HfTiSnO6 (P312)

This crystal was modelled from Ti2SnO6 (P-31m) by replacing 50% of the Ti by Hf in an ordered pattern.

Method
HSE06: hybrid DFT (our DFT code), gave the structure
r2SCAN: meta-GGA DFT (our DFT code), relaxed for itself
DD-r2SCANH+SOC: dielectric-dependent hybrid DFT (our DFT code), at the HSE06 geometry
RPA@r2SCAN: random-phase approximation (VASP), at the HSE06 geometry

Computing times, on virtual CPUs of a shared AMD EPYC server
Method | k-points | One run
HSE06 (our DFT code) | 6×6×6 | 99 s on 2 CPUs
r2SCAN (our DFT code) | 6×6×6 | 30 s on 1 CPU
revTPSS (VASP) | 6×6×6 | not given
MS1 (VASP) | 6×6×6 | not given
DD-r2SCANH+SOC (our DFT code) | 4×4×4 | 4.4 min on 4 CPUs
RPA@r2SCAN (VASP) | n/a | not given
HSE06+BSE (VASP) | 6×6×6 | not given
One run is the wall time to compute the 9-atom cell from scratch, at fixed geometry with those k-points, plus any analysis of its bands, orbitals and charges, which differs between methods. One run of DD-r2SCANH+SOC (our DFT code) leaves out the run for its permittivity. The time of a method with +BSE in its name includes its semilocal bands and screening, but not the run whose gap it borrows. The RPA's time for a cell covers about twenty starts of its program, on the primitive cell and several k-meshes, which count as one run.

The RPA's numerical error is about 5 meV per atom in a crystal with a clear gap and 15 in one without, or at times three times that, so it doesn't resolve smaller differences. DD-r2SCANH is a dielectric-dependent global hybrid on r2SCAN, whose share of exact exchange is 1/ε∞. By the cell's electronic permittivity in r2SCAN, 1/ε∞ is 19.8%.

Structure
Trigonal, P312 (No. 149), with a = 5.159 Å, c = 4.449 Å
O 6l (0.3448, 0.0160, 0.238)
Hf 1c (1/3, 2/3, 0)
Ti 1e (2/3, 1/3, 0)
Sn 1b (0, 0, 1/2)

Hf has 6 O at 2.07 Å; Ti has 6 O at 1.96 Å; Sn has 6 O at 2.09 Å.

Stability
At 0 K, HSE06 finds no imaginary vibration at the zone centre. Its HSE06 energy of mixing from Ti2SnO6 and Hf2SnO6 in the P-31m structure is +14 meV/atom. In RPA@r2SCAN (VASP), at the HSE06 geometry, this crystal's energy of mixing from Ti2SnO6 and Hf2SnO6 in the P-31m structure is 12.5 meV/atom. Between two structures, the frozen 4f shell of Hf can add up to 5 meV per atom for each 1% by which their volumes differ.

Properties
Property | Method and value
Band gap (eV) | HSE06 gives 3.70, r2SCAN gives 2.57, DD-r2SCANH+SOC gives 4.34
Formation energy (eV/atom) | HSE06 gives −2.720, r2SCAN gives −2.886, RPA@r2SCAN gives −2.852
Volume per atom (Å³) | HSE06 gives 11.39, r2SCAN gives 11.45
Harmonic-mean electron mass (m_e) | r2SCAN gives 0.917
Harmonic-mean hole mass (m_e) | r2SCAN gives 1.25

In HSE06 the gap is indirect. Excitons were added by the Bethe-Salpeter equation (HSE06+BSE, in VASP), on r2SCAN bands moved rigidly to the gap of HSE06. In tests, such excitons' binding energies lay 10 to 90% above those of published calculations. The ions are held still. In a polar crystal their screening weakens the real binding, at times severalfold if it is well under 1 eV. The equation's k-mesh and limited bands can put its refractive index 5% off, or 10% near the absorption edge. HSE06's gap is often 1 to 3 eV too narrow in a wide-gap crystal, and about 1 eV in a thin film, which puts the excitons too low by as much, and an index up to 15% too high. In HSE06+BSE, the lowest direct exciton's binding energy is 0.61 eV and the mean refractive index at 589 nm is 2.30. The binding energy counts from the smallest direct gap, and that exciton is dark or weak.